Relaxed structures: Bi2O2Se

In Bi2O2Se, one Se atom in 5 was replaced by S or Te. All runs used one cell of 25 atoms, in which the atoms and the lattice relaxed.

S substituting for Se in Bi2O2Se (I4/mmm), 1 in 5, relaxed in HSE06:
{"group": "I4/m", "cell": {"a": 8.644, "c": 12.192}, "sites": [["Bi", "4e", 0, 0, 0.3531], ["Bi", "16i", 0.0983, 0.2986, 0.147], ["O", "4d", 0, 0.5, 0.25], ["O", "16i", 0.1, 0.8002, 0.2503], ["S", "2a", 0, 0, 0], ["Se", "8h", 0.1007, 0.3008, 0.5]]}

S substituting for Se in Bi2O2Se (I4/mmm), 1 in 5, relaxed in PBEsol:
{"group": "I4/m", "cell": {"a": 8.638, "c": 12.106}, "sites": [["Bi", "4e", 0, 0, 0.3551], ["Bi", "16i", 0.0985, 0.2985, 0.1452], ["O", "4d", 0, 0.5, 0.25], ["O", "16i", 0.1002, 0.8001, 0.2505], ["S", "2a", 0, 0, 0], ["Se", "8h", 0.1005, 0.3005, 0.5]]}

S substituting for Se in Bi2O2Se (I4/mmm), 1 in 5, relaxed in r2SCAN:
{"group": "I4/m", "cell": {"a": 8.682, "c": 12.237}, "sites": [["Bi", "4e", 0, 0, 0.3532], ["Bi", "16i", 0.0984, 0.2986, 0.1469], ["O", "4d", 0, 0.5, 0.25], ["O", "16i", 0.1001, 0.8002, 0.2503], ["S", "2a", 0, 0, 0], ["Se", "8h", 0.1009, 0.3008, 0.5]]}

Te substituting for Se in Bi2O2Se (I4/mmm), 1 in 5, relaxed in HSE06:
{"group": "I4/m", "cell": {"a": 8.715, "c": 12.346}, "sites": [["Bi", "4e", 0, 0, 0.3507], ["Bi", "16i", 0.1033, 0.6972, 0.1491], ["O", "4d", 0, 0.5, 0.25], ["O", "16i", 0.1001, 0.2003, 0.2494], ["Se", "8h", 0.0975, 0.7022, 0.5], ["Te", "2a", 0, 0, 0]]}

Te substituting for Se in Bi2O2Se (I4/mmm), 1 in 5, relaxed in PBEsol:
{"group": "I4/m", "cell": {"a": 8.712, "c": 12.238}, "sites": [["Bi", "4e", 0, 0, 0.3523], ["Bi", "16i", 0.1031, 0.3029, 0.1472], ["O", "4d", 0, 0.5, 0.25], ["O", "16i", 0.0998, 0.7998, 0.249], ["Se", "8h", 0.0978, 0.298, 0.5], ["Te", "2a", 0, 0, 0]]}

Te substituting for Se in Bi2O2Se (I4/mmm), 1 in 5, relaxed in r2SCAN:
{"group": "I4/m", "cell": {"a": 8.753, "c": 12.392}, "sites": [["Bi", "4e", 0, 0, 0.3509], ["Bi", "16i", 0.1032, 0.6972, 0.149], ["O", "4d", 0, 0.5, 0.25], ["O", "16i", 0.1, 0.2003, 0.2494], ["Se", "8h", 0.0974, 0.7019, 0.5], ["Te", "2a", 0, 0, 0]]}
